Relaxed structures: Fe3Co4Ni5

In Fe3Co4Ni5, every Fe atom was replaced by Mn or Mo. Each began in the structure of Fe3Co4Ni5, and the atoms and the lattice relaxed within its symmetry.

Mo3Co4Ni5 (P4/mmm), held on the lattice of Fe3Co4Ni5, relaxed in PBEsol (GPAW):
{"group": "P4/mmm", "cell": {"a": 3.49, "c": 10.506}, "sites": [["Co", "2f", 0, 0.5, 0], ["Co", "2h", 0.5, 0.5, 0.166], ["Mo", "1b", 0, 0, 0.5], ["Mo", "2g", 0, 0, 0.1612], ["Ni", "1d", 0.5, 0.5, 0.5], ["Ni", "4i", 0, 0.5, 0.3337]]}
